Relaxed structures from a DFT study of Mg on C's site in C (Fd-3m)

They can include metastable forms and reference structures, such as a clean host or a free molecule. Learned potentials proposed many of the starting structures, and made any amorphous part.

A periodic cell (C127Mg, charge +1, atomic moments summing to 0.7 μB), relaxed in r2SCAN:
128
Lattice="7.1195 -7.1195 0 7.1195 0 7.1195 0 -7.1195 7.1195" pbc="T T T"
C 4.874 -3.982 1.331
C 3.139 -2.247 1.334
C 6.508 -5.619 1.5
C 1.501 -0.616 1.501
C 7.579 -8.478 2.245
C 5.764 -6.662 2.244
C 3.999 -4.893 2.221
C 2.227 -3.122 2.222
C 6.681 -7.561 3.116
C 4.873 -5.783 3.134
C 8.455 -5.787 3.116
C 3.118 -4.004 3.107
C 6.674 -3.983 3.131
C 1.337 -2.248 3.134
C 4.9 -2.222 3.108
C 3.139 -0.447 3.132
C 7.563 -10.233 3.999
C 5.786 -8.453 3.999
C 9.348 -8.455 4.007
C 4.005 -6.677 3.999
C 7.566 -6.674 4.003
C 2.228 -4.891 3.987
C 5.783 -4.893 4.007
C 4.008 -3.113 3.998
C 6.677 -9.342 4.89
C 4.898 -7.564 4.891
C 8.456 -7.564 4.893
C 3.142 -5.777 4.863
C 6.677 -5.785 4.893
C 10.235 -5.784 4.891
C 1.342 -3.977 4.862
C 4.899 -4.004 4.889
C 8.457 -4.005 4.891
C 3.118 -2.223 4.889
C 6.675 -2.247 4.867
C 4.874 -0.445 4.866
C 7.573 -11.986 5.751
C 5.785 -10.232 5.779
C 9.348 -10.223 5.776
C 4.007 -8.455 5.779
C 7.565 -8.453 5.78
C 11.119 -8.455 5.777
C 2.251 -6.669 5.752
C 5.787 -6.675 5.78
C 9.344 -6.674 5.78
C 4.016 -4.892 5.776
C 7.566 -4.896 5.78
C 5.784 -3.121 5.778
C 1.547 -5.572 6.455
C 6.508 -0.614 6.503
C 6.679 -11.115 6.673
C 4.898 -9.344 6.671
C 8.457 -9.339 6.669
C 3.123 -7.564 6.674
C 6.677 -7.564 6.67
C 10.233 -7.564 6.669
C 4.902 -5.784 6.669
C 8.457 -5.785 6.669
C 12.01 -5.786 6.673
C 3.141 -3.98 6.661
C 6.678 -4.007 6.668
C 10.237 -4.007 6.669
C 4.873 -2.249 6.667
C 8.455 -2.232 6.671
Mg 7.596 -13.762 7.526
C 12.884 -8.476 7.549
C 5.764 -11.993 7.57
C 9.369 -11.991 7.555
C 4.004 -10.235 7.558
C 7.565 -10.228 7.56
C 11.124 -10.235 7.562
C 2.246 -8.479 7.572
C 5.786 -8.453 7.559
C 9.345 -8.453 7.559
C 4.011 -6.676 7.558
C 7.565 -6.673 7.558
C 11.123 -6.675 7.559
C 5.788 -4.895 7.558
C 9.344 -4.895 7.558
C 7.566 -3.118 7.559
C 8.452 -11.115 8.447
C 10.236 -9.342 8.449
C 8.456 -7.563 8.447
C 12.013 -7.56 8.447
C 3.126 -5.79 8.447
C 6.677 -5.784 8.448
C 10.234 -5.784 8.447
C 4.899 -4.006 8.448
C 8.457 -4.008 8.448
C 6.68 -2.23 8.447
C 6.675 -9.341 8.45
C 4.9 -7.565 8.45
C 11.126 -12.013 9.34
C 5.782 -10.228 9.341
C 9.345 -10.231 9.34
C 12.905 -10.234 9.338
C 4.012 -8.457 9.342
C 7.566 -8.452 9.337
C 11.126 -8.453 9.338
C 5.788 -6.675 9.337
C 9.345 -6.674 9.336
C 7.565 -4.895 9.337
C 9.367 -13.807 9.362
C 7.555 -11.994 9.362
C 10.235 -11.125 10.229
C 8.454 -9.343 10.228
C 12.017 -9.344 10.229
C 6.676 -7.565 10.226
C 10.236 -7.564 10.226
C 4.898 -5.787 10.227
C 8.457 -5.784 10.223
C 6.677 -4.005 10.227
C 11.123 -13.792 11.119
C 9.345 -12.014 11.121
C 12.904 -12.014 11.116
C 7.567 -10.236 11.12
C 11.125 -10.234 11.119
C 5.784 -8.456 11.114
C 9.346 -8.454 11.116
C 7.565 -6.673 11.113
C 12.018 -11.124 12.009
C 10.235 -9.344 12.009
C 8.451 -7.563 11.999
C 6.678 -5.788 12
C 12.883 -13.805 12.878
C 11.125 -12.015 12.898
C 9.346 -10.236 12.9
C 7.555 -8.475 12.88

A periodic cell (C127Mg, charge +1, atomic moments summing to 2.2 μB), relaxed in r2SCAN:
128
Lattice="7.1195 -7.1195 0 7.1195 0 7.1195 0 -7.1195 7.1195" pbc="T T T"
C 4.872 -3.982 1.334
C 3.139 -2.249 1.338
C 6.505 -5.614 1.503
C 1.524 -0.635 1.522
C 7.574 -8.48 2.249
C 5.76 -6.663 2.246
C 3.996 -4.894 2.224
C 2.226 -3.124 2.226
C 6.678 -7.561 3.12
C 4.872 -5.784 3.135
C 8.452 -5.787 3.12
C 3.115 -4.006 3.112
C 6.671 -3.983 3.135
C 1.337 -2.25 3.137
C 4.897 -2.225 3.112
C 3.139 -0.45 3.136
C 7.562 -10.234 4.002
C 5.783 -8.455 4.003
C 9.346 -8.457 4.011
C 4.003 -6.676 4.002
C 7.564 -6.675 4.008
C 2.226 -4.892 3.995
C 5.782 -4.894 4.01
C 4.004 -3.115 4.003
C 6.675 -9.343 4.893
C 4.897 -7.564 4.893
C 8.455 -7.565 4.897
C 3.138 -5.782 4.869
C 6.675 -5.785 4.896
C 10.234 -5.785 4.893
C 1.336 -3.981 4.868
C 4.897 -4.006 4.893
C 8.454 -4.006 4.893
C 3.115 -2.224 4.894
C 6.671 -2.247 4.87
C 4.873 -0.446 4.869
C 7.573 -11.989 5.757
C 5.784 -10.233 5.782
C 9.345 -10.227 5.779
C 4.006 -8.455 5.782
C 7.563 -8.454 5.783
C 11.116 -8.456 5.78
C 2.248 -6.667 5.758
C 5.785 -6.675 5.784
C 9.343 -6.675 5.783
C 4.012 -4.892 5.779
C 7.564 -4.896 5.784
C 5.782 -3.122 5.781
C 1.521 -5.597 6.484
C 6.505 -0.615 6.501
C 6.677 -11.117 6.675
C 4.896 -9.344 6.673
C 8.456 -9.341 6.672
C 3.124 -7.562 6.675
C 6.676 -7.564 6.673
C 10.231 -7.565 6.673
C 4.899 -5.784 6.672
C 8.455 -5.786 6.672
C 12.009 -5.787 6.675
C 3.139 -3.982 6.669
C 6.675 -4.009 6.672
C 10.234 -4.006 6.672
C 4.872 -2.248 6.67
C 8.452 -2.232 6.675
Mg 7.585 -13.797 7.566
C 5.761 -11.991 7.573
C 9.367 -11.991 7.554
C 4.003 -10.235 7.561
C 7.563 -10.229 7.562
C 11.123 -10.234 7.564
C 2.249 -8.479 7.571
C 5.785 -8.454 7.561
C 9.342 -8.454 7.563
C 12.88 -8.477 7.551
C 4.01 -6.675 7.562
C 7.564 -6.674 7.562
C 11.12 -6.675 7.562
C 5.785 -4.896 7.563
C 9.342 -4.896 7.561
C 7.564 -3.12 7.562
C 8.452 -11.116 8.45
C 12.009 -7.562 8.449
C 3.124 -5.788 8.449
C 6.678 -2.232 8.448
C 6.675 -9.341 8.452
C 10.234 -9.343 8.452
C 4.9 -7.565 8.452
C 8.455 -7.564 8.451
C 6.675 -5.785 8.452
C 10.232 -5.785 8.451
C 4.896 -4.006 8.452
C 8.455 -4.009 8.452
C 11.125 -12.014 9.343
C 5.782 -10.227 9.343
C 9.343 -10.232 9.342
C 12.904 -10.235 9.341
C 4.013 -8.457 9.345
C 7.564 -8.453 9.34
C 11.123 -8.454 9.342
C 5.785 -6.675 9.341
C 9.342 -6.675 9.34
C 7.563 -4.896 9.341
C 9.368 -13.803 9.366
C 7.554 -11.991 9.364
C 10.234 -11.125 10.231
C 8.454 -9.343 10.231
C 12.015 -9.345 10.231
C 6.676 -7.565 10.228
C 10.234 -7.564 10.23
C 4.896 -5.786 10.232
C 8.455 -5.784 10.228
C 6.675 -4.006 10.231
C 11.123 -13.794 11.122
C 9.344 -12.014 11.123
C 12.903 -12.015 11.121
C 7.565 -10.235 11.122
C 11.123 -10.234 11.122
C 5.781 -8.456 11.114
C 9.344 -8.455 11.12
C 7.564 -6.674 11.117
C 12.015 -11.125 12.012
C 10.233 -9.344 12.013
C 8.452 -7.563 12.004
C 6.678 -5.788 12.004
C 12.88 -13.805 12.878
C 11.122 -12.015 12.902
C 9.343 -10.237 12.902
C 7.554 -8.477 12.879

A periodic cell (C127Mg, charge +3, atomic moments summing to 0.7 μB), relaxed in r2SCAN:
128
Lattice="7.1195 -7.1195 0 7.1195 0 7.1195 0 -7.1195 7.1195" pbc="T T T"
C 4.872 -3.973 1.352
C 3.145 -2.247 1.351
C 6.488 -5.59 1.526
C 1.533 -0.643 1.539
C 7.574 -8.471 2.247
C 5.78 -6.667 2.238
C 4.004 -4.888 2.226
C 2.232 -3.119 2.228
C 6.683 -7.557 3.13
C 4.872 -5.764 3.142
C 8.456 -5.784 3.129
C 3.119 -3.999 3.114
C 6.657 -3.974 3.141
C 1.349 -2.248 3.144
C 4.899 -2.219 3.114
C 3.145 -0.455 3.143
C 7.564 -10.228 4.004
C 5.787 -8.451 4.008
C 9.352 -8.453 4.014
C 4.011 -6.677 4.002
C 7.57 -6.671 4.013
C 2.233 -4.886 3.994
C 5.789 -4.889 4.014
C 4.013 -3.11 4.005
C 6.68 -9.337 4.897
C 4.901 -7.558 4.898
C 8.46 -7.56 4.902
C 3.146 -5.764 4.865
C 6.681 -5.78 4.901
C 10.238 -5.78 4.897
C 1.349 -3.97 4.864
C 4.899 -4 4.895
C 8.46 -4.002 4.897
C 3.119 -2.22 4.894
C 6.657 -2.245 4.868
C 4.872 -0.455 4.867
C 7.575 -11.986 5.761
C 5.788 -10.227 5.783
C 9.352 -10.219 5.78
C 4.01 -8.45 5.784
C 11.123 -8.451 5.782
C 7.569 -8.448 5.786
C 2.249 -6.666 5.764
C 5.792 -6.67 5.786
C 9.349 -6.668 5.787
C 4.02 -4.886 5.781
C 7.57 -4.891 5.787
C 5.789 -3.118 5.784
C 1.537 -5.574 6.468
C 6.489 -0.63 6.486
C 6.684 -11.106 6.677
C 4.901 -9.337 6.675
C 8.46 -9.333 6.674
C 3.13 -7.554 6.68
C 6.68 -7.559 6.676
C 10.233 -7.559 6.675
C 4.905 -5.779 6.674
C 8.459 -5.781 6.676
C 12.006 -5.784 6.678
C 3.145 -3.971 6.657
C 6.68 -4.006 6.676
C 10.237 -4.001 6.674
C 4.872 -2.247 6.657
C 8.455 -2.233 6.679
Mg 7.597 -13.784 7.56
C 5.781 -11.998 7.566
C 9.367 -11.99 7.562
C 4.011 -10.231 7.556
C 7.569 -10.221 7.563
C 11.131 -10.227 7.572
C 2.247 -8.468 7.567
C 12.901 -8.461 7.564
C 5.791 -8.448 7.563
C 9.348 -8.447 7.565
C 4.018 -6.67 7.564
C 7.569 -6.669 7.564
C 11.124 -6.669 7.565
C 5.79 -4.892 7.566
C 9.349 -4.891 7.563
C 7.569 -3.118 7.565
C 8.455 -11.106 8.449
C 3.129 -5.785 8.449
C 6.68 -9.333 8.454
C 10.237 -9.337 8.453
C 4.904 -7.56 8.454
C 8.458 -7.558 8.453
C 12.006 -7.556 8.451
C 6.68 -5.781 8.453
C 10.232 -5.779 8.454
C 4.901 -4.002 8.454
C 8.46 -4.006 8.455
C 6.684 -2.234 8.452
C 11.13 -12.009 9.345
C 5.789 -10.221 9.346
C 9.351 -10.227 9.345
C 12.907 -10.232 9.346
C 4.019 -8.452 9.347
C 11.127 -8.45 9.346
C 7.57 -8.448 9.342
C 5.79 -6.669 9.342
C 9.348 -6.67 9.342
C 7.569 -4.891 9.342
C 9.368 -13.793 9.364
C 7.572 -11.999 9.355
C 10.239 -11.12 10.233
C 8.459 -9.337 10.231
C 12.02 -9.339 10.233
C 6.679 -7.559 10.227
C 10.237 -7.558 10.232
C 4.901 -5.78 10.232
C 8.46 -5.778 10.227
C 6.68 -4.002 10.232
C 11.13 -13.782 11.126
C 9.351 -12.008 11.126
C 12.907 -12.008 11.122
C 7.582 -10.229 11.124
C 11.129 -10.229 11.124
C 5.789 -8.45 11.115
C 9.35 -8.45 11.122
C 7.569 -6.668 11.116
C 12.019 -11.119 12.014
C 10.238 -9.338 12.014
C 8.456 -7.554 12
C 6.684 -5.783 12
C 12.899 -13.792 12.891
C 11.128 -12.008 12.903
C 9.35 -10.231 12.903
C 7.572 -8.46 12.894

A periodic cell (C279Mg, charge -2), relaxed in r2SCAN:
280
Lattice="0 -7.1195 10.6792 -7.1195 -10.6792 0 10.6792 0 -7.1195" pbc="T T T"
Mg 4.005 -10.236 -6.674
C 9.315 -1.365 -6.706
C 4.89 -7.562 -5.788
C 6.675 -5.782 -5.785
C 8.452 -4.006 -5.784
C 8.453 -0.443 -5.789
C 2.947 -9.176 -5.617
C 2.195 -10.204 -4.866
C 3.973 -8.424 -4.867
C 5.78 -6.674 -4.898
C 7.564 -4.894 -4.894
C 5.783 -3.114 -4.894
C 9.348 -3.113 -4.897
C 7.566 -1.332 -4.898
C 3.117 -11.12 -4.004
C 1.302 -9.35 -3.972
C 4.889 -9.346 -4.005
C 6.669 -7.566 -4.008
C 3.119 -7.531 -3.973
C 4.893 -5.779 -4.002
C 6.675 -4.002 -4.004
C 4.894 -2.225 -4.003
C 8.457 -2.221 -4.008
C 6.673 -0.445 -4.003
C 2.228 -12.011 -3.116
C 0.426 -10.23 -3.095
C 4.003 -10.231 -3.116
C 5.778 -8.456 -3.118
C 2.217 -8.447 -3.102
C 0.445 -6.672 -3.114
C 3.998 -6.653 -3.097
C 7.561 -6.676 -3.118
C 2.224 -4.89 -3.11
C 5.784 -4.891 -3.115
C 4.003 -3.111 -3.111
C 7.567 -3.112 -3.117
C 5.785 -1.335 -3.114
C 3.114 -12.906 -2.223
C -2.222 -11.124 -2.226
C 1.331 -11.123 -2.221
C 4.894 -11.121 -2.226
C -0.456 -9.344 -2.213
C 3.111 -9.342 -2.223
C 1.332 -7.561 -2.218
C 4.889 -7.56 -2.226
C -0.443 -5.783 -2.224
C 3.116 -5.772 -2.213
C 6.673 -5.784 -2.228
C 1.336 -4.004 -2.224
C 4.895 -4.001 -2.223
C 8.454 -4.004 -2.227
C 3.113 -2.221 -2.22
C 6.677 -2.225 -2.226
C 2.225 -13.795 -1.335
C 0.446 -12.015 -1.333
C 4.005 -12.008 -1.34
C -1.339 -10.233 -1.327
C 2.223 -10.232 -1.333
C 5.783 -10.233 -1.336
C 0.441 -8.451 -1.329
C 4.001 -8.453 -1.335
C 7.56 -8.455 -1.339
C -3.103 -8.448 -1.338
C -1.331 -6.67 -1.334
C 2.223 -6.67 -1.33
C 5.778 -6.675 -1.341
C 0.447 -4.893 -1.333
C 4.004 -4.888 -1.328
C 7.565 -4.895 -1.338
C 2.223 -3.111 -1.328
C 5.788 -3.114 -1.334
C 4.005 -1.331 -1.33
C 4.893 -12.893 -0.457
C 6.662 -7.563 -0.457
C 8.452 -5.786 -0.45
C 3.115 -14.683 -0.448
C 1.334 -12.906 -0.444
C -4.003 -11.12 -0.44
C -0.445 -11.124 -0.443
C 3.112 -11.123 -0.446
C -2.225 -9.342 -0.441
C 1.333 -9.342 -0.443
C 4.891 -9.343 -0.447
C -0.445 -7.561 -0.441
C 3.113 -7.563 -0.443
C -3.973 -7.531 -0.438
C -2.214 -5.773 -0.443
C 1.336 -5.782 -0.441
C 4.894 -5.785 -0.444
C -0.442 -4.003 -0.444
C 3.119 -4.004 -0.439
C 6.677 -4.006 -0.445
C 1.333 -2.224 -0.439
C 4.9 -2.227 -0.443
C 0.448 -13.797 0.447
C 4.008 -13.775 0.425
C -1.332 -12.015 0.447
C 2.223 -12.013 0.445
C 5.784 -12.01 0.44
C -3.115 -10.233 0.448
C 0.444 -10.232 0.447
C 4.002 -10.234 0.442
C -1.335 -8.452 0.448
C 2.224 -8.454 0.446
C 5.779 -8.456 0.44
C -4.866 -8.424 0.415
C -3.096 -6.654 0.442
C 0.445 -6.672 0.448
C 4.004 -6.675 0.446
C 7.547 -6.681 0.424
C -1.329 -4.889 0.445
C 2.226 -4.894 0.449
C 5.791 -4.902 0.446
C 9.348 -4.899 0.445
C 0.448 -3.113 0.447
C 4.026 -3.133 0.452
C 2.256 -1.363 0.478
C 1.338 -14.689 1.337
C -3.971 -12.935 1.331
C -0.443 -12.906 1.335
C 3.113 -12.901 1.331
C -2.221 -11.125 1.338
C 1.333 -11.122 1.334
C 4.89 -11.124 1.332
C -4.005 -9.346 1.333
C -0.445 -9.342 1.337
C 3.114 -9.344 1.334
C 6.667 -9.347 1.331
C -2.222 -7.56 1.336
C 1.335 -7.563 1.336
C 4.893 -7.566 1.334
C 8.423 -7.56 1.301
C -0.444 -5.783 1.338
C 3.116 -5.786 1.337
C 6.675 -5.79 1.331
C 10.238 -5.789 1.333
C 1.338 -4.007 1.339
C 4.907 -4.016 1.334
C -0.441 -2.226 1.333
C -5.617 -11.292 1.504
C 4.035 -15.545 2.195
C -1.33 -13.799 2.226
C 2.227 -13.796 2.226
C -3.102 -12.019 2.231
C 0.446 -12.013 2.224
C 4.002 -12.014 2.223
C -1.333 -10.233 2.226
C 2.224 -10.233 2.224
C 5.779 -10.238 2.222
C -3.117 -8.456 2.223
C 0.446 -8.453 2.226
C 4.004 -8.456 2.224
C 7.552 -8.462 2.217
C -1.334 -6.674 2.227
C 2.226 -6.676 2.226
C 5.785 -6.678 2.224
C 9.316 -6.707 2.194
C 0.447 -4.896 2.227
C 4.009 -4.9 2.227
C 7.568 -4.901 2.227
C 2.232 -3.127 2.233
C -6.644 -12.044 2.255
C -4.866 -10.264 2.255
C 1.335 -16.469 3.116
C -0.445 -14.684 3.113
C 3.117 -14.683 3.117
C -5.79 -12.937 3.148
C -2.219 -12.906 3.116
C 1.332 -12.901 3.113
C 4.891 -12.904 3.113
C -3.973 -11.117 3.147
C -0.445 -11.122 3.115
C 3.113 -11.124 3.112
C 6.662 -11.135 3.115
C 8.421 -9.378 3.12
C -2.222 -9.343 3.118
C 1.335 -9.344 3.115
C 4.893 -9.346 3.113
C -0.443 -7.563 3.116
C 3.116 -7.565 3.115
C 6.672 -7.568 3.112
C -2.227 -5.785 3.115
C 1.337 -5.786 3.117
C 4.897 -5.788 3.114
C -0.444 -4.008 3.118
C 3.118 -4.012 3.118
C -1.333 -15.576 4.003
C 2.195 -15.545 4.034
C -3.112 -13.795 4.005
C 0.427 -13.777 4.006
C 4.002 -13.795 4.004
C -4.889 -12.019 4.016
C -1.336 -12.01 4.007
C 2.224 -12.013 4.003
C 5.777 -12.019 4.003
C 7.545 -10.254 4.001
C -3.098 -10.236 4.023
C 0.446 -10.234 4.004
C 4.003 -10.236 4.003
C -1.334 -8.454 4.004
C 2.226 -8.456 4.004
C 5.783 -8.457 4.003
C 0.447 -6.676 4.006
C 4.007 -6.677 4.005
C 7.566 -6.676 4.002
C -1.335 -4.897 4.004
C 2.228 -4.901 4.009
C 0.449 -3.135 4.025
C -0.444 -16.464 4.892
C -2.223 -14.685 4.893
C 1.303 -14.652 4.887
C -4.002 -12.905 4.898
C -0.453 -12.896 4.891
C 3.112 -12.9 4.895
C -2.217 -11.12 4.903
C 1.335 -11.124 4.893
C 4.892 -11.124 4.895
C -4.005 -9.343 4.895
C -0.443 -9.344 4.894
C 3.116 -9.346 4.893
C 6.671 -9.348 4.894
C -2.227 -7.565 4.892
C 1.337 -7.566 4.894
C 4.896 -7.567 4.894
C -0.445 -5.787 4.894
C 3.118 -5.788 4.895
C 1.335 -4.017 4.906
C -3.11 -15.575 5.78
C 0.434 -15.568 5.789
C -4.892 -13.795 5.784
C -1.338 -13.792 5.785
C 2.219 -13.781 5.79
C -3.112 -12.014 5.788
C 0.442 -12.016 5.78
C 4.003 -12.011 5.785
C -1.33 -10.237 5.786
C 2.226 -10.234 5.784
C 0.446 -8.455 5.783
C 4.005 -8.456 5.784
C -1.335 -6.677 5.782
C 2.227 -6.677 5.785
C 5.79 -6.674 5.778
C 0.447 -4.902 5.789
C -2.213 -16.465 6.664
C -4.002 -14.684 6.67
C -0.448 -14.681 6.676
C -2.226 -12.905 6.675
C 1.334 -12.898 6.676
C -4.006 -11.122 6.673
C -0.441 -11.133 6.667
C 3.114 -11.122 6.677
C -2.226 -9.346 6.669
C 1.336 -9.347 6.672
C -0.446 -7.567 6.671
C 3.119 -7.565 6.672
C 1.337 -5.788 6.675
C -3.095 -17.35 7.546
C 0.443 -10.252 7.548
C -4.888 -15.57 7.553
C -1.334 -15.571 7.565
C -3.114 -13.794 7.564
C -1.335 -12.017 7.562
C -3.116 -10.235 7.562
C -1.34 -8.461 7.552
C 2.223 -8.452 7.566
C 0.446 -6.678 7.565
C -3.972 -16.47 8.423
C -5.791 -14.652 8.421
C -0.438 -9.376 8.422
C -2.22 -14.681 8.455
C -4.005 -12.899 8.451
C -2.226 -11.128 8.452
C 1.333 -7.562 8.454
C -4.865 -17.323 9.316
C -4.891 -13.783 9.338
C -3.115 -12.014 9.341
C -1.339 -10.246 9.339
C 0.416 -8.484 9.316
C -5.617 -16.295 10.067
C -0.613 -7.733 10.066
